YScP2 (P4/mmm)

YScP2 was modelled from YScN2 (P4/mmm; itself made from ScN by substitution) by replacing N by P.

How was it computed?
We optimised the atoms and lattice with plane-wave PBEsol in VASP, keeping the symmetry. For comparison we relaxed it with the machine-learned potential MACE-MPA-0 and PW91 (GPAW).

Computing times, on virtual CPUs of a shared server
Method | k-points | One run
PBEsol (VASP) | 10×10×7 | not given
PW91 (GPAW) | 10×10×7 | 3.3 min on 2 CPUs
r2SCAN (GPAW) | 10×10×7 | 5.5 min on 4 CPUs
MACE-MPA-0 | n/a | under 1 s on 1 CPU
One run is the wall time to compute the 4-atom cell from scratch, at fixed geometry with those k-points, plus any analysis of its bands, orbitals and charges, which differs between methods.

The density of states is a broadened average over interpolated bands, and can be 20% or more from the value at the Fermi level itself. The formation energy's elemental references include orthorhombic P.

What does the calculation predict?
Property | PBEsol | MACE-MPA-0 | PW91
Formation energy (eV/atom) | −1.561 | −1.520 | −1.585
Volume per atom (Å³) | 20.17 | 20.99 | 20.84
Bulk modulus (GPa) | 96 | 95 | n/a
Density of states at E_F (states/eV per atom) | 0.12 | n/a | 0.11
Shear modulus (GPa) | 63 | 65 | n/a
Highest phonon at Γ (cm⁻¹) | 337 | 325 | n/a

It has no band gap in PBEsol, and the states at the Fermi level are mainly P p, Sc d and Y d.

What is known of its stability?
At 0 K, PBEsol finds no imaginary vibration at the zone centre.

Where are the atoms?
The crystal is tetragonal (P4/mmm). Its primitive cell in POSCAR format:
YScP2
1.0
3.852 0 0
0 3.852 0
0 0 5.4372
P Sc Y
2 1 1
Direct
0 0 0.5
0.5 0.5 0
0 0 0
0.5 0.5 0.5